ScCu2Ga (P4/mmm)

ScCu2Ga was derived from ScPd2Ga (P4/mmm) by replacing Pd by Cu.

Structure relaxed by r2SCAN in our DFT code. Relaxed separately: the hybrid HSE06 (our DFT code).

Computing times, on virtual CPUs of a shared AMD EPYC server
Method | k-points | One run
r2SCAN (our DFT code) | 11×11×6 | 29 s on 1 CPU
SCAN (VASP) | 11×11×6 | not given
TM (VASP) | 11×11×6 | not given
HSE06 (our DFT code) | 9×9×5 | 37 s on 2 CPUs
HSE12 (our DFT code) | 9×9×5 | 65 s on 2 CPUs
One run is the wall time to compute the 4-atom cell from scratch, at fixed geometry with those k-points, plus any analysis of its bands, orbitals and charges, which differs between methods.

The plasma energy is the unscreened one, from the bands' slopes on the Fermi surface, which was sampled on a fine grid of its own, and not on the k-mesh. It is not the plasmon's energy, which is shifted by transitions between bands. Among metals that have been measured, Drude fits to optical data mostly come within 10% of such values for simple and noble metals. They are up to about 40% lower for transition metals and their compounds, and lower still for strongly correlated ones. The mean over directions is a root mean square. The product ρλ of resistivity and mean free path follows from the Fermi surface alone, which was sampled on a fine grid of its own, and not on the k-mesh. It assumes one mean free path λ for all electrons, and gives neither ρ nor λ by itself. The smaller it is, the less resistivity a thin film's or wire's surfaces add. As a guide to real films it is rough: among metals that have been measured, fits to resistivity against thickness match it for some, and are larger for most, at times tenfold. The mean over directions is a harmonic one. HSE06 tends to make a metal's bands too wide and its moments too large, so a GGA is often nearer to measurement.

The crystal is tetragonal (P4/mmm). Its primitive cell in fractional coordinates:
a, b, c = 3.174, 3.174, 5.982 Å; α, β, γ = 90°, 90°, 90°
Sc 0 0 0
Ga 0 0 0.5
Cu 0.5 0.5 0.2701
Cu 0.5 0.5 0.7299

At 0 K, PBEsol in our DFT code finds an imaginary vibration in a supercell of 128 atoms, which may only come from too few k-points, though HSE06 finds no imaginary vibration at the zone centre.

Property | r2SCAN | HSE06
Formation energy (eV/atom) | −0.201 | −0.217
Volume per atom (Å³) | 15.06 | 15.52
Drude plasma energy (mean over directions), in eV | 5.25 | n/a
Resistivity times mean free path, ρλ (mean over directions), in 10⁻¹⁶ Ω m² | 12.8 | n/a

It has no band gap in r2SCAN. It has none in HSE06 or HSE12 either.